Relaxed structures: Si3N4

In Si3N4, one N atom in 16 (site 2 of 4) was replaced by C, O or S. All runs used one cell of 28 atoms, in which the atoms and the lattice relaxed.

C substituting for N (site 2 of 4) in Si3N4 (P31c), 1 in 16, spin-polarized, relaxed in LDA (Quantum ESPRESSO):
{"group": "P3", "cell": {"a": 7.814, "c": 5.533}, "sites": [["C", "1a", 0, 0, 0.9935], ["N", "1a", 0, 0, 0.4909], ["N", "1b", "1/3", "2/3", 0.1403], ["N", "1c", "2/3", "1/3", 0.631], ["N", "3d", 0.0045, 0.3232, 0.2386], ["N", "3d", 0.0454, 0.6582, 0.4685], ["N", "3d", 0.3231, 0.0073, 0.7338], ["N", "3d", 0.3983, 0.3473, 0.9693], ["Si", "3d", 0.0837, 0.5715, 0.1948], ["Si", "3d", 0.0869, 0.256, 0.4905], ["Si", "3d", 0.2624, 0.0916, 0.9918], ["Si", "3d", 0.5137, 0.4284, 0.6916]]}

O substituting for N (site 2 of 4) in Si3N4 (P31c), 1 in 16, relaxed in LDA (Quantum ESPRESSO):
{"group": "P3", "cell": {"a": 7.784, "c": 5.582}, "sites": [["N", "1a", 0, 0, 0.5116], ["N", "1b", "1/3", "2/3", 0.8577], ["N", "1c", "2/3", "1/3", 0.3619], ["N", "3d", 0.0048, 0.6853, 0.7629], ["N", "3d", 0.0449, 0.3886, 0.531], ["N", "3d", 0.3183, 0.3123, 0.2665], ["N", "3d", 0.3961, 0.0476, 0.031], ["O", "1a", 0, 0, 0.0118], ["Si", "3d", 0.0829, 0.5134, 0.8029], ["Si", "3d", 0.0875, 0.8348, 0.5108], ["Si", "3d", 0.2637, 0.1712, 0.0095], ["Si", "3d", 0.515, 0.0834, 0.307]]}

S substituting for N (site 2 of 4) in Si3N4 (P31c), 1 in 16, relaxed in LDA (Quantum ESPRESSO):
{"group": "P3", "cell": {"a": 7.905, "c": 5.57}, "sites": [["N", "1a", 0, 0, 0.4697], ["N", "1b", "1/3", "2/3", 0.8594], ["N", "1c", "2/3", "1/3", 0.3768], ["N", "3d", 0.0002, 0.6692, 0.7566], ["N", "3d", 0.0448, 0.3793, 0.5382], ["N", "3d", 0.3301, 0.3221, 0.2714], ["N", "3d", 0.4031, 0.0529, 0.0377], ["S", "1a", 0, 0, 0.953], ["Si", "3d", 0.0809, 0.8319, 0.5093], ["Si", "3d", 0.0856, 0.5081, 0.8058], ["Si", "3d", 0.2955, 0.194, 0.0087], ["Si", "3d", 0.5108, 0.0856, 0.3219]]}
